Relaxed structures: LiTaO3

One point defect at a time was put into LiTaO3: Li vacancy; Ta-on-Li antisite; Ta vacancy. The perfect cell has 40 atoms. Its lattice was held, and the atoms relaxed.

A neutral Ta vacancy in LiTaO3 (R3c), 40-atom cell, spin-polarized, relaxed in PBEsol (VASP):
{"group": "R3", "cell": {"a": 10.288, "c": 13.779}, "sites": [["Li", "3a", 0, 0, 0.1665], ["Li", "3a", 0, 0, 0.7186], ["Li", "9b", 0.0114, 0.5007, 0.2215], ["Li", "9b", 0.0128, 0.504, 0.7156], ["O", "9b", 0.0026, 0.688, 0.7596], ["O", "9b", 0.0159, 0.7929, 0.9388], ["O", "9b", 0.0218, 0.3498, 0.9356], ["O", "9b", 0.0284, 0.1755, 0.432], ["O", "9b", 0.1458, 0.6694, 0.9285], ["O", "9b", 0.159, 0.4796, 0.4369], ["O", "9b", 0.1594, 0.1369, 0.5972], ["O", "9b", 0.1678, 0.0124, 0.1016], ["Ta", "3a", 0, 0, 0.4991], ["Ta", "9b", 0.158, 0.3372, 0.8329], ["Ta", "9b", 0.1655, 0.8298, 0.336]]}
